Computed properties of MnZnPd2 (Pmmm)

This crystal was built from MnCoPd2 (Pmmm; itself made from NiFe by substitution) by replacing Co by Zn.

Structure relaxed by PBE in the program VASP. Relaxed separately: the machine-learned potential PET-OMat-S.

Computing times, on virtual CPUs of a shared server
Method | k-points | One run
PBE (VASP) | 13×10×7 | 2.7 min on 2 CPUs
PET-OMat-S | n/a | under 1 s on 1 CPU
One run is the wall time to compute the 4-atom cell from scratch, at fixed geometry with those k-points, plus any analysis of its bands, orbitals and charges, which differs between methods.

The density of states is a broadened average over interpolated bands, and can be 20% or more from the value at the Fermi level itself. The formation energy's elemental references include antiferromagnetic fcc Mn. The Fermi velocity is from interpolated bands, which at times puts it 10 to 20% too low. Bulk MnZnPd2 was computed with parallel spins. At its relaxed geometry under PBE, the lower of two antiparallel starts ends within 15 meV per magnetic atom, so the true order is left open.

data_MnZnPd2
_symmetry_space_group_name_H-M 'Pmmm'
_symmetry_Int_Tables_number 47
_cell_length_a 2.959
_cell_length_b 3.42
_cell_length_c 5.827
_cell_angle_alpha 90
_cell_angle_beta 90
_cell_angle_gamma 90
loop_
_atom_site_label
_atom_site_fract_x
_atom_site_fract_y
_atom_site_fract_z
Mn1 0 0 0.5
Zn1 0 0 0
Pd1 0.5 0.5 0.2473

Formation energy (eV/atom): PBE gives −0.394, PET-OMat-S gives −0.405
Spin moment per atom (μB): PBE gives 1.09
Volume per atom (Å³): PBE gives 14.74, PET-OMat-S gives 14.77
Bulk modulus (GPa): PET-OMat-S gives 133
Density of states at E_F (states/eV per atom): PBE gives 0.31
Mean Fermi velocity (10⁵ m/s): PBE gives 6.3

It has no band gap in PBE.

At 0 K, PET-OMat-S finds no imaginary vibration in a supercell of 16 atoms.